Relaxed structures: MgGeN2

In MgGeN2, one N atom in 16 (site 1 of 2) was replaced by C, O or S. All runs used one cell of 32 atoms, in which the atoms and the lattice relaxed.

C substituting for N (site 1 of 2) in MgGeN2 (Pna21), 1 in 16, spin-polarized, relaxed in PBEsol:
32
Lattice="-5.542 -0.0218 5.1609 5.5593 -0.0111 5.1792 0.0151 6.6306 5.1491" pbc="T T T"
N 0.385 0.699 1.9
Mg -0.466 2.467 2.577
N -3.327 0.938 4.655
N 2.205 0.973 4.67
N -0.557 2.351 4.681
Ge 0.409 0.831 5.208
Ge -2.357 2.465 5.193
Ge 3.197 2.477 5.208
Mg 0.473 4.125 5.159
N 0.313 0.695 7.071
N -2.436 2.567 7.054
N 3.141 2.6 7.069
N 0.618 4.239 7.261
C -2.193 5.659 7.286
Mg -3.221 0.793 7.735
Mg 2.269 0.859 7.72
Mg -0.473 2.497 7.744
Ge -3.195 4.103 7.786
Ge 2.407 4.139 7.781
Ge -0.34 5.774 7.769
N -0.29 5.906 9.647
N -3.104 3.99 9.66
N 2.469 4.007 9.657
N 5.241 5.915 9.651
N -0.542 2.331 9.847
Mg 3.246 5.848 10.243
Mg 0.497 4.101 10.336
Mg -2.277 5.792 10.306
Ge 0.43 0.804 10.38
N 0.554 4.207 12.443
N -2.18 5.651 12.429
Ge -0.374 5.76 12.94

O substituting for N (site 1 of 2) in MgGeN2 (Pna21), 1 in 16, relaxed in PBEsol:
32
Lattice="-5.5534 -0.0132 5.1951 5.5527 0.013 5.1944 0.0154 6.6327 5.1947" pbc="T T T"
N 0.376 0.733 1.902
Mg -0.483 2.483 2.608
N -3.324 0.934 4.686
N 2.216 0.957 4.713
N -0.553 2.365 4.714
Ge 0.41 0.839 5.244
Ge -2.361 2.466 5.225
Ge 3.199 2.482 5.234
Mg 0.482 4.134 5.199
N 0.328 0.705 7.112
N -2.43 2.613 7.096
N 3.12 2.597 7.103
N 0.579 4.267 7.3
O -2.225 5.71 7.259
Mg -3.223 0.823 7.802
Mg 2.286 0.833 7.786
Mg -0.47 2.509 7.794
Ge -3.243 4.1 7.838
Ge 2.391 4.148 7.83
Ge -0.319 5.822 7.833
N -3.103 4.024 9.698
N 2.451 4.027 9.704
N -0.323 5.928 9.696
N 5.23 5.94 9.713
N -0.554 2.359 9.893
Ge 0.423 0.84 10.418
Mg 0.478 4.127 10.384
Mg -2.287 5.805 10.409
Mg 3.259 5.821 10.358
N 0.521 4.254 12.494
N -2.208 5.677 12.512
Ge -0.406 5.799 13.036

S substituting for N (site 1 of 2) in MgGeN2 (Pna21), 1 in 16, relaxed in PBEsol:
32
Lattice="-5.6289 -0.0198 5.25 5.6399 0.0024 5.2616 0.019 6.7022 5.2447" pbc="T T T"
N 0.396 0.746 1.928
Mg -0.518 2.479 2.654
N 2.231 1.008 4.697
N -3.378 0.949 4.816
N -0.569 2.382 4.775
Ge 0.442 0.869 5.314
Ge -2.384 2.497 5.296
Ge 3.247 2.482 5.302
Mg 0.47 4.178 5.274
N 0.325 0.734 7.189
N -2.449 2.603 7.18
N 3.185 2.631 7.175
S -2.265 5.795 7.265
N 0.632 4.279 7.388
Mg -3.271 0.838 7.819
Mg -0.505 2.536 7.898
Ge 2.445 4.164 7.901
Mg 2.179 1.065 8.01
Ge -3.386 3.954 8.01
Ge -0.105 5.881 8.007
N 2.482 4.014 9.78
N 5.364 5.99 9.776
N -3.152 4.033 9.856
N -0.267 5.978 9.864
N -0.565 2.359 10.016
Mg 3.304 5.902 10.066
Mg 0.515 4.129 10.528
Mg -2.294 5.856 10.522
Ge 0.422 0.824 10.553
N 0.524 4.23 12.646
N -2.221 5.726 12.715
Ge -0.353 5.842 13.143
